Relaxed structures: Ga3Al5As8

The Al and Ga atoms of Ga3Al5As8 were arranged in different patterns on the sites that they share. All patterns used one cell of 16 atoms with 8 of these sites, and the atoms and the lattice relaxed.

Ga3Al5As8 (P3m1), P3m1 order with 25% unlike pairs, relaxed in r2SCAN (VASP):
{"group": "P3m1", "cell": {"a": 4.002, "c": 26.345}, "sites": [["Al", "1b", "1/3", "2/3", 0.2499], ["Al", "1b", "1/3", "2/3", 0.7499], ["Al", "1c", "2/3", "1/3", 0.3749], ["Al", "1c", "2/3", "1/3", 0.6249], ["Al", "1c", "2/3", "1/3", 0.8749], ["As", "1b", "1/3", "2/3", 0.1563], ["As", "1b", "1/3", "2/3", 0.406], ["As", "1b", "1/3", "2/3", 0.6563], ["As", "1b", "1/3", "2/3", 0.9061], ["As", "1c", "2/3", "1/3", 0.0311], ["As", "1c", "2/3", "1/3", 0.2813], ["As", "1c", "2/3", "1/3", 0.5314], ["As", "1c", "2/3", "1/3", 0.7813], ["Ga", "1b", "1/3", "2/3", 0.4996], ["Ga", "1b", "1/3", "2/3", 0.9997], ["Ga", "1c", "2/3", "1/3", 0.1245]]}

Ga3Al5As8 (P3m1), P3m1 order with 25% unlike pairs, relaxed in PBE (VASP):
{"group": "P3m1", "cell": {"a": 4.048, "c": 26.625}, "sites": [["Al", "1b", "1/3", "2/3", 0.2502], ["Al", "1b", "1/3", "2/3", 0.7498], ["Al", "1c", "2/3", "1/3", 0.3749], ["Al", "1c", "2/3", "1/3", 0.6252], ["Al", "1c", "2/3", "1/3", 0.8746], ["As", "1b", "1/3", "2/3", 0.1566], ["As", "1b", "1/3", "2/3", 0.4059], ["As", "1b", "1/3", "2/3", 0.6563], ["As", "1b", "1/3", "2/3", 0.9056], ["As", "1c", "2/3", "1/3", 0.031], ["As", "1c", "2/3", "1/3", 0.2814], ["As", "1c", "2/3", "1/3", 0.5316], ["As", "1c", "2/3", "1/3", 0.7811], ["Ga", "1b", "1/3", "2/3", 0.4996], ["Ga", "1b", "1/3", "2/3", 0.9994], ["Ga", "1c", "2/3", "1/3", 0.1248]]}

Ga3Al5As8 (P3m1), P3m1 order with 38% unlike pairs, relaxed in r2SCAN (VASP):
{"group": "P3m1", "cell": {"a": 4.001, "c": 26.347}, "sites": [["Al", "1a", 0, 0, 0.1245], ["Al", "1a", 0, 0, 0.3744], ["Al", "1a", 0, 0, 0.8744], ["Al", "1c", "2/3", "1/3", 0.4995], ["Al", "1c", "2/3", "1/3", 0.7495], ["As", "1a", 0, 0, 0.0308], ["As", "1a", 0, 0, 0.2808], ["As", "1a", 0, 0, 0.5306], ["As", "1a", 0, 0, 0.7808], ["As", "1c", "2/3", "1/3", 0.1555], ["As", "1c", "2/3", "1/3", 0.4058], ["As", "1c", "2/3", "1/3", 0.6559], ["As", "1c", "2/3", "1/3", 0.9055], ["Ga", "1a", 0, 0, 0.6241], ["Ga", "1c", "2/3", "1/3", 0.2489], ["Ga", "1c", "2/3", "1/3", 0.999]]}

Ga3Al5As8 (P3m1), P3m1 order with 38% unlike pairs, relaxed in PBE (VASP):
{"group": "P3m1", "cell": {"a": 4.048, "c": 26.627}, "sites": [["Al", "1a", 0, 0, 0.1245], ["Al", "1a", 0, 0, 0.3747], ["Al", "1a", 0, 0, 0.8743], ["Al", "1c", "2/3", "1/3", 0.4994], ["Al", "1c", "2/3", "1/3", 0.7496], ["As", "1a", 0, 0, 0.0309], ["As", "1a", 0, 0, 0.2811], ["As", "1a", 0, 0, 0.5303], ["As", "1a", 0, 0, 0.7807], ["As", "1c", "2/3", "1/3", 0.1554], ["As", "1c", "2/3", "1/3", 0.4058], ["As", "1c", "2/3", "1/3", 0.656], ["As", "1c", "2/3", "1/3", 0.9052], ["Ga", "1a", 0, 0, 0.6241], ["Ga", "1c", "2/3", "1/3", 0.2491], ["Ga", "1c", "2/3", "1/3", 0.999]]}

Ga3Al5As8 (P3m1), P3m1 order with 12% unlike pairs, relaxed in r2SCAN (VASP):
{"group": "P3m1", "cell": {"a": 4.001, "c": 26.345}, "sites": [["Al", "1b", "1/3", "2/3", 0.4993], ["Al", "1b", "1/3", "2/3", 0.7494], ["Al", "1c", "2/3", "1/3", 0.3744], ["Al", "1c", "2/3", "1/3", 0.6244], ["Al", "1c", "2/3", "1/3", 0.8745], ["As", "1b", "1/3", "2/3", 0.1555], ["As", "1b", "1/3", "2/3", 0.4058], ["As", "1b", "1/3", "2/3", 0.6558], ["As", "1b", "1/3", "2/3", 0.9056], ["As", "1c", "2/3", "1/3", 0.0306], ["As", "1c", "2/3", "1/3", 0.2808], ["As", "1c", "2/3", "1/3", 0.5308], ["As", "1c", "2/3", "1/3", 0.7809], ["Ga", "1b", "1/3", "2/3", 0.249], ["Ga", "1b", "1/3", "2/3", 0.9991], ["Ga", "1c", "2/3", "1/3", 0.1241]]}

Ga3Al5As8 (P3m1), P3m1 order with 12% unlike pairs, relaxed in PBE (VASP):
{"group": "P3m1", "cell": {"a": 4.048, "c": 26.626}, "sites": [["Al", "1b", "1/3", "2/3", 0.4996], ["Al", "1b", "1/3", "2/3", 0.7491], ["Al", "1c", "2/3", "1/3", 0.375], ["Al", "1c", "2/3", "1/3", 0.6244], ["Al", "1c", "2/3", "1/3", 0.8739], ["As", "1b", "1/3", "2/3", 0.1557], ["As", "1b", "1/3", "2/3", 0.4062], ["As", "1b", "1/3", "2/3", 0.6557], ["As", "1b", "1/3", "2/3", 0.9049], ["As", "1c", "2/3", "1/3", 0.0304], ["As", "1c", "2/3", "1/3", 0.2814], ["As", "1c", "2/3", "1/3", 0.5309], ["As", "1c", "2/3", "1/3", 0.7804], ["Ga", "1b", "1/3", "2/3", 0.2495], ["Ga", "1b", "1/3", "2/3", 0.9987], ["Ga", "1c", "2/3", "1/3", 0.1242]]}
